Relaxed structures: WRuCo2

One point defect at a time was put into WRuCo2: Co vacancy; W-on-Ru antisite. The perfect cell has 32 atoms. Its lattice was held, and the atoms relaxed.

WRuCo2 (P4/mmm), relaxed in r2SCAN:
{"group": "P4/mmm", "cell": {"a": 3.645, "c": 3.692}, "sites": [["Co", "2e", 0, 0.5, 0.5], ["Ru", "1c", 0.5, 0.5, 0], ["W", "1a", 0, 0, 0]]}

WRuCo2 (P4/mmm), relaxed in r2SCAN+rVV10:
{"group": "P4/mmm", "cell": {"a": 3.636, "c": 3.681}, "sites": [["Co", "2e", 0, 0.5, 0.5], ["Ru", "1c", 0.5, 0.5, 0], ["W", "1a", 0, 0, 0]]}

A neutral Co vacancy in WRuCo2 (P4/mmm), 32-atom cell, relaxed in r2SCAN:
{"group": "Fmmm", "cell": {"a": 7.383, "b": 14.582, "c": 14.582}, "sites": [["Co", "4a", 0, 0, 0], ["Co", "8c", 0, 0.25, 0.25], ["Co", "8h", 0, 0.2478, 0], ["Co", "8i", 0, 0, 0.2482], ["Co", "16m", 0, 0.1247, 0.125], ["Co", "16m", 0, 0.1283, 0.372], ["Ru", "16k", 0.25, 0.1246, 0.25], ["Ru", "16o", 0.2437, 0.123, 0.5], ["W", "16j", 0.25, 0.25, 0.1258], ["W", "16n", 0.243, 0, 0.3771]]}

A neutral Co vacancy in WRuCo2 (P4/mmm), 32-atom cell, relaxed in PBEsol:
{"group": "Fmmm", "cell": {"a": 7.337, "b": 14.555, "c": 14.555}, "sites": [["Co", "4a", 0, 0, 0], ["Co", "8c", 0, 0.25, 0.25], ["Co", "8h", 0, 0.2478, 0], ["Co", "8i", 0, 0, 0.2478], ["Co", "16m", 0, 0.1246, 0.1248], ["Co", "16m", 0, 0.1282, 0.3719], ["Ru", "16k", 0.25, 0.1245, 0.25], ["Ru", "16o", 0.2429, 0.1232, 0.5], ["W", "16j", 0.25, 0.25, 0.1257], ["W", "16n", 0.2428, 0, 0.3771]]}

A neutral Co vacancy in WRuCo2 (P4/mmm), 32-atom cell, relaxed in r2SCAN+rVV10:
{"group": "Fmmm", "cell": {"a": 7.361, "b": 14.545, "c": 14.545}, "sites": [["Co", "4b", 0, 0, 0.5], ["Co", "8c", 0, 0.25, 0.25], ["Co", "8h", 0, 0.2477, 0.5], ["Co", "8i", 0, 0, 0.2519], ["Co", "16m", 0, 0.1247, 0.3751], ["Co", "16m", 0, 0.1283, 0.128], ["Ru", "16k", 0.25, 0.1245, 0.25], ["Ru", "16o", 0.2434, 0.1231, 0], ["W", "16j", 0.25, 0.25, 0.1258], ["W", "16n", 0.2426, 0, 0.1229]]}

A neutral W-on-Ru antisite in WRuCo2 (P4/mmm), 32-atom cell, relaxed in r2SCAN:
{"group": "I4/mmm", "cell": {"a": 10.311, "c": 7.383}, "sites": [["Co", "16k", 0.125, 0.375, 0.25], ["Co", "16m", 0.1256, 0.1256, 0.2482], ["Ru", "2b", 0, 0, 0.5], ["Ru", "4c", 0, 0.5, 0], ["Ru", "8h", 0.2494, 0.2494, 0], ["W", "2a", 0, 0, 0], ["W", "8i", 0, 0.2549, 0], ["W", "8j", 0, 0.2493, 0.5]]}

A neutral W-on-Ru antisite in WRuCo2 (P4/mmm), 32-atom cell, relaxed in PBEsol:
{"group": "I4/mmm", "cell": {"a": 10.292, "c": 7.337}, "sites": [["Co", "16k", 0.1251, 0.3749, 0.25], ["Co", "16m", 0.1256, 0.1256, 0.2483], ["Ru", "2b", 0, 0, 0.5], ["Ru", "4c", 0, 0.5, 0], ["Ru", "8h", 0.2495, 0.2495, 0], ["W", "2a", 0, 0, 0], ["W", "8i", 0, 0.2548, 0], ["W", "8j", 0, 0.2492, 0.5]]}

A neutral W-on-Ru antisite in WRuCo2 (P4/mmm), 32-atom cell, relaxed in r2SCAN+rVV10:
{"group": "I4/mmm", "cell": {"a": 10.285, "c": 7.361}, "sites": [["Co", "16k", 0.125, 0.375, 0.25], ["Co", "16m", 0.1256, 0.1256, 0.2483], ["Ru", "2b", 0, 0, 0.5], ["Ru", "4c", 0, 0.5, 0], ["Ru", "8h", 0.2494, 0.2494, 0], ["W", "2a", 0, 0, 0], ["W", "8i", 0, 0.2549, 0], ["W", "8j", 0, 0.2493, 0.5]]}
